Relaxed structures: GeSi11

In GeSi11, every Ge atom was replaced by C or Sn. Each began in the structure of GeSi11, and the atoms and the lattice relaxed within its symmetry.

GeSi11 (P3m1), relaxed in r2SCAN:
{"group": "P3m1", "cell": {"a": 3.844, "c": 19.079}, "sites": [["Ge", "1b", "1/3", "2/3", 0.0211], ["Si", "1b", "1/3", "2/3", 0.1475], ["Si", "1b", "1/3", "2/3", 0.355], ["Si", "1b", "1/3", "2/3", 0.4793], ["Si", "1b", "1/3", "2/3", 0.6871], ["Si", "1b", "1/3", "2/3", 0.8114], ["Si", "1c", "2/3", "1/3", 0.1889], ["Si", "1c", "2/3", "1/3", 0.3133], ["Si", "1c", "2/3", "1/3", 0.521], ["Si", "1c", "2/3", "1/3", 0.6453], ["Si", "1c", "2/3", "1/3", 0.8531], ["Si", "1c", "2/3", "1/3", 0.9771]]}

CSi11 (P3m1), relaxed in r2SCAN:
{"group": "P3m1", "cell": {"a": 3.718, "c": 18.559}, "sites": [["C", "1b", "1/3", "2/3", 0.0241], ["Si", "1b", "1/3", "2/3", 0.1283], ["Si", "1b", "1/3", "2/3", 0.3484], ["Si", "1b", "1/3", "2/3", 0.4756], ["Si", "1b", "1/3", "2/3", 0.6939], ["Si", "1b", "1/3", "2/3", 0.8211], ["Si", "1c", "2/3", "1/3", 0.176], ["Si", "1c", "2/3", "1/3", 0.3028], ["Si", "1c", "2/3", "1/3", 0.5212], ["Si", "1c", "2/3", "1/3", 0.6483], ["Si", "1c", "2/3", "1/3", 0.8665], ["Si", "1c", "2/3", "1/3", 0.9938]]}

SnSi11 (P3m1), relaxed in r2SCAN:
{"group": "P3m1", "cell": {"a": 3.893, "c": 19.391}, "sites": [["Si", "1b", "1/3", "2/3", 0.1564], ["Si", "1b", "1/3", "2/3", 0.3585], ["Si", "1b", "1/3", "2/3", 0.4809], ["Si", "1b", "1/3", "2/3", 0.6836], ["Si", "1b", "1/3", "2/3", 0.806], ["Si", "1c", "2/3", "1/3", 0.1959], ["Si", "1c", "2/3", "1/3", 0.3185], ["Si", "1c", "2/3", "1/3", 0.521], ["Si", "1c", "2/3", "1/3", 0.6434], ["Si", "1c", "2/3", "1/3", 0.846], ["Si", "1c", "2/3", "1/3", 0.9671], ["Sn", "1b", "1/3", "2/3", 0.0227]]}

SnSi11 (P3m1), held on the lattice of GeSi11, relaxed in r2SCAN:
{"group": "P3m1", "cell": {"a": 3.844, "c": 19.077}, "sites": [["Si", "1b", "1/3", "2/3", 0.1568], ["Si", "1b", "1/3", "2/3", 0.3584], ["Si", "1b", "1/3", "2/3", 0.481], ["Si", "1b", "1/3", "2/3", 0.6833], ["Si", "1b", "1/3", "2/3", 0.8059], ["Si", "1c", "2/3", "1/3", 0.1959], ["Si", "1c", "2/3", "1/3", 0.3187], ["Si", "1c", "2/3", "1/3", 0.5208], ["Si", "1c", "2/3", "1/3", 0.6434], ["Si", "1c", "2/3", "1/3", 0.8456], ["Si", "1c", "2/3", "1/3", 0.9669], ["Sn", "1b", "1/3", "2/3", 0.0233]]}
